Relaxed structures: NiAu4Cu3

In NiAu4Cu3, every Ni atom was replaced by Fe, Co, Ru or Pt. Each began in the structure of NiAu4Cu3, and the atoms and the lattice relaxed within its symmetry.

NiAu4Cu3 (Pmmm), relaxed in PBEsol:
{"group": "Pmmm", "cell": {"a": 3.515, "b": 4.001, "c": 7.996}, "sites": [["Au", "1f", 0.5, 0.5, 0], ["Au", "1h", 0.5, 0.5, 0.5], ["Au", "2s", 0.5, 0, 0.2486], ["Cu", "1c", 0, 0, 0.5], ["Cu", "2r", 0, 0.5, 0.2465], ["Ni", "1a", 0, 0, 0]]}

NiAu4Cu3 (Pmmm), relaxed in HSE06:
{"group": "Pmmm", "cell": {"a": 3.62, "b": 4.021, "c": 8.009}, "sites": [["Au", "1f", 0.5, 0.5, 0], ["Au", "1h", 0.5, 0.5, 0.5], ["Au", "2s", 0.5, 0, 0.2478], ["Cu", "1c", 0, 0, 0.5], ["Cu", "2r", 0, 0.5, 0.2451], ["Ni", "1a", 0, 0, 0]]}

NiAu4Cu3 (Pmmm), relaxed in HISS (doubtful: it relaxed to a cell whose proportions differ from the given one's by over 8%):
{"group": "Pmmm", "cell": {"a": 3.67, "b": 3.985, "c": 7.937}, "sites": [["Au", "1f", 0.5, 0.5, 0], ["Au", "1h", 0.5, 0.5, 0.5], ["Au", "2s", 0.5, 0, 0.2478], ["Cu", "1c", 0, 0, 0.5], ["Cu", "2r", 0, 0.5, 0.2442], ["Ni", "1a", 0, 0, 0]]}

FeAu4Cu3 (Pmmm), spin-polarized, unstable to distortion according to a learned potential, relaxed in PBEsol:
{"group": "Pmmm", "cell": {"a": 2.766, "b": 4.56, "c": 9.102}, "sites": [["Au", "1f", 0.5, 0.5, 0], ["Au", "1h", 0.5, 0.5, 0.5], ["Au", "2s", 0.5, 0, 0.2519], ["Cu", "1c", 0, 0, 0.5], ["Cu", "2r", 0, 0.5, 0.2496], ["Fe", "1a", 0, 0, 0]]}

FeAu4Cu3 (Pmmm), spin-polarized, unstable to distortion according to a learned potential, relaxed in HSE06 (doubtful: it relaxed to a cell whose proportions differ from the given one's by over 8%):
{"group": "Pmmm", "cell": {"a": 3.016, "b": 4.465, "c": 8.974}, "sites": [["Au", "1f", 0.5, 0.5, 0], ["Au", "1h", 0.5, 0.5, 0.5], ["Au", "2s", 0.5, 0, 0.2542], ["Cu", "1c", 0, 0, 0.5], ["Cu", "2r", 0, 0.5, 0.2504], ["Fe", "1a", 0, 0, 0]]}

FeAu4Cu3 (Pmmm), spin-polarized, unstable to distortion according to a learned potential, relaxed in HISS (doubtful: it relaxed to a cell whose proportions differ from the given one's by over 8%):
{"group": "Pmmm", "cell": {"a": 3.046, "b": 4.446, "c": 8.923}, "sites": [["Au", "1f", 0.5, 0.5, 0], ["Au", "1h", 0.5, 0.5, 0.5], ["Au", "2s", 0.5, 0, 0.255], ["Cu", "1c", 0, 0, 0.5], ["Cu", "2r", 0, 0.5, 0.2502], ["Fe", "1a", 0, 0, 0]]}

CoAu4Cu3 (Pmmm), spin-polarized, unstable to distortion according to a learned potential, relaxed in PBEsol:
{"group": "Pmmm", "cell": {"a": 2.769, "b": 4.524, "c": 9.034}, "sites": [["Au", "1f", 0.5, 0.5, 0], ["Au", "1h", 0.5, 0.5, 0.5], ["Au", "2s", 0.5, 0, 0.2491], ["Co", "1a", 0, 0, 0], ["Cu", "1c", 0, 0, 0.5], ["Cu", "2r", 0, 0.5, 0.2489]]}

CoAu4Cu3 (Pmmm), spin-polarized, unstable to distortion according to a learned potential, relaxed in HISS (doubtful: it relaxed to a cell whose proportions differ from the given one's by over 8%):
{"group": "Pmmm", "cell": {"a": 2.989, "b": 4.472, "c": 8.963}, "sites": [["Au", "1f", 0.5, 0.5, 0], ["Au", "1h", 0.5, 0.5, 0.5], ["Au", "2s", 0.5, 0, 0.2523], ["Co", "1a", 0, 0, 0], ["Cu", "1c", 0, 0, 0.5], ["Cu", "2r", 0, 0.5, 0.2502]]}

RuAu4Cu3 (Pmmm), unstable to distortion according to a learned potential, relaxed in PBEsol:
{"group": "Pmmm", "cell": {"a": 2.743, "b": 4.625, "c": 9.181}, "sites": [["Au", "1f", 0.5, 0.5, 0], ["Au", "1h", 0.5, 0.5, 0.5], ["Au", "2s", 0.5, 0, 0.2581], ["Cu", "1c", 0, 0, 0.5], ["Cu", "2r", 0, 0.5, 0.2482], ["Ru", "1a", 0, 0, 0]]}

RuAu4Cu3 (Pmmm), unstable to distortion according to a learned potential, relaxed in HSE06:
{"group": "Pmmm", "cell": {"a": 2.752, "b": 4.698, "c": 9.311}, "sites": [["Au", "1f", 0.5, 0.5, 0], ["Au", "1h", 0.5, 0.5, 0.5], ["Au", "2s", 0.5, 0, 0.2562], ["Cu", "1c", 0, 0, 0.5], ["Cu", "2r", 0, 0.5, 0.2479], ["Ru", "1a", 0, 0, 0]]}

RuAu4Cu3 (Pmmm), unstable to distortion according to a learned potential, relaxed in HISS:
{"group": "Pmmm", "cell": {"a": 2.743, "b": 4.697, "c": 9.305}, "sites": [["Au", "1f", 0.5, 0.5, 0], ["Au", "1h", 0.5, 0.5, 0.5], ["Au", "2s", 0.5, 0, 0.2561], ["Cu", "1c", 0, 0, 0.5], ["Cu", "2r", 0, 0.5, 0.248], ["Ru", "1a", 0, 0, 0]]}

PtAu4Cu3 (Pmmm), relaxed in PBEsol:
{"group": "Pmmm", "cell": {"a": 3.788, "b": 3.968, "c": 7.849}, "sites": [["Au", "1f", 0.5, 0.5, 0], ["Au", "1h", 0.5, 0.5, 0.5], ["Au", "2s", 0.5, 0, 0.2587], ["Cu", "1c", 0, 0, 0.5], ["Cu", "2r", 0, 0.5, 0.2482], ["Pt", "1a", 0, 0, 0]]}

PtAu4Cu3 (Pmmm), relaxed in HSE06:
{"group": "Pmmm", "cell": {"a": 3.875, "b": 4.006, "c": 7.873}, "sites": [["Au", "1f", 0.5, 0.5, 0], ["Au", "1h", 0.5, 0.5, 0.5], ["Au", "2s", 0.5, 0, 0.2575], ["Cu", "1c", 0, 0, 0.5], ["Cu", "2r", 0, 0.5, 0.2455], ["Pt", "1a", 0, 0, 0]]}

PtAu4Cu3 (Pmmm), relaxed in HISS:
{"group": "Pmmm", "cell": {"a": 3.878, "b": 4.0, "c": 7.857}, "sites": [["Au", "1f", 0.5, 0.5, 0], ["Au", "1h", 0.5, 0.5, 0.5], ["Au", "2s", 0.5, 0, 0.2573], ["Cu", "1c", 0, 0, 0.5], ["Cu", "2r", 0, 0.5, 0.2452], ["Pt", "1a", 0, 0, 0]]}

PtAu4Cu3 (Pmmm), held on the lattice of NiAu4Cu3, relaxed in r2SCAN:
{"group": "Pmmm", "cell": {"a": 3.464, "b": 4.073, "c": 8.14}, "sites": [["Au", "1f", 0.5, 0.5, 0], ["Au", "1h", 0.5, 0.5, 0.5], ["Au", "2s", 0.5, 0, 0.262], ["Cu", "1c", 0, 0, 0.5], ["Cu", "2r", 0, 0.5, 0.2481], ["Pt", "1a", 0, 0, 0]]}

PtAu4Cu3 (Pmmm), held on the lattice of NiAu4Cu3, relaxed in PBEsol:
{"group": "Pmmm", "cell": {"a": 3.515, "b": 4.001, "c": 7.996}, "sites": [["Au", "1f", 0.5, 0.5, 0], ["Au", "1h", 0.5, 0.5, 0.5], ["Au", "2s", 0.5, 0, 0.2611], ["Cu", "1c", 0, 0, 0.5], ["Cu", "2r", 0, 0.5, 0.2486], ["Pt", "1a", 0, 0, 0]]}

PtAu4Cu3 (Pmmm), held on the lattice of NiAu4Cu3, relaxed in HSE06:
{"group": "Pmmm", "cell": {"a": 3.621, "b": 4.02, "c": 8.01}, "sites": [["Au", "1f", 0.5, 0.5, 0], ["Au", "1h", 0.5, 0.5, 0.5], ["Au", "2s", 0.5, 0, 0.2597], ["Cu", "1c", 0, 0, 0.5], ["Cu", "2r", 0, 0.5, 0.2468], ["Pt", "1a", 0, 0, 0]]}

PtAu4Cu3 (Pmmm), held on the lattice of NiAu4Cu3, relaxed in HISS (doubtful: it relaxed to a cell whose proportions differ from the given one's by over 8%):
{"group": "Pmmm", "cell": {"a": 3.67, "b": 3.985, "c": 7.937}, "sites": [["Au", "1f", 0.5, 0.5, 0], ["Au", "1h", 0.5, 0.5, 0.5], ["Au", "2s", 0.5, 0, 0.2592], ["Cu", "1c", 0, 0, 0.5], ["Cu", "2r", 0, 0.5, 0.2467], ["Pt", "1a", 0, 0, 0]]}
